Computed properties of FeCo2Ni2 (R3m)

The starting structure is that of Ni (Fm-3m), with 1/5 of the Ni replaced by Fe and 2/5 of the Ni replaced by Co in one ordered arrangement.

How was it computed?
The geometry is from r2SCAN (our DFT code, 500 eV cutoff) under symmetry constraints. Values from PBEsol (our DFT code) and the machine-learned potential MACE-MPA-0 follow a separate relaxation.

Computing times, on virtual CPUs of a shared AMD EPYC server
Method | k-points | One run
r2SCAN (our DFT code) | 17×17×17 | 2.1 min on 6 CPUs
r2SCAN (VASP) | 17×17×17 | not given
PBEsol (our DFT code) | 17×17×17 | 2.5 min on 2 CPUs
r2SCAN (our DFT code, second run) | 17×17×17 | 2.6 min on 2 CPUs
MACE-MPA-0 | n/a | under 1 s on 1 CPU
PBEsol+DMFT (w2dynamics) | 16×16×16 | not given
One run is the wall time to compute the 5-atom cell from scratch, at fixed geometry with those k-points, plus any analysis of its bands, orbitals and charges, which differs between methods. DMFT's k-points and times are for primitive cells, which can have fewer atoms, and one run covers its bands and all the iterations of its loop.

r2SCAN tends to overstate a metal's moments. Bulk FeCo2Ni2 was computed with parallel spins. At its relaxed geometry under PBEsol, the lower of two antiparallel starts ends about 35 meV per magnetic atom higher, and no other order was tried. That test may not hold for r2SCAN, which finds much larger moments.

What does the calculation predict?
Formation energy (eV/atom): r2SCAN gives 0.011, PBEsol gives 0.025, MACE-MPA-0 gives 0.026
Spin moment per atom (μB): r2SCAN gives 1.57, PBEsol gives 1.37
Volume per atom (Å³): r2SCAN gives 10.88, PBEsol gives 10.52, MACE-MPA-0 gives 11.17
Bulk modulus (GPa): PBEsol gives 208, MACE-MPA-0 gives 184

It has no band gap in r2SCAN, and the states at the Fermi level are mainly Co d and Ni d. Dynamical mean-field theory (PBEsol+DMFT in w2dynamics; U = 7.3 eV and J = 0.88 eV on Co d; U = 6.6 eV and J = 0.82 eV on Fe d; U = 8.5 eV and J = 0.93 eV on Ni d) describes the paramagnet at 600 K. Such results depend on U and J. The paramagnet is a metal whose quasiparticles are damped, so its mass enhancement is rough. It has a mass enhancement of 2.7 and unscreened d moments of up to 1.8 μB.

What is known of its stability?
At 0 K, PBEsol finds no imaginary vibration at the zone centre.

Where are the atoms?
The crystal is trigonal (R3m). Its primitive cell in JSON:
{"lattice_angstrom": [[-2.4716, 0.0, 0.0], [1.2358, -2.1405, 0.0], [1.2358, 0.7135, 10.2806]], "species": ["Fe", "Co", "Co", "Ni", "Ni"], "fractional": [[0.1982, 0.5991, 0.7972], [0.0031, 0.0015, 0.0046], [0.5993, 0.7997, 0.399], [0.8011, 0.4006, 0.2017], [0.3983, 0.1992, 0.5975]]}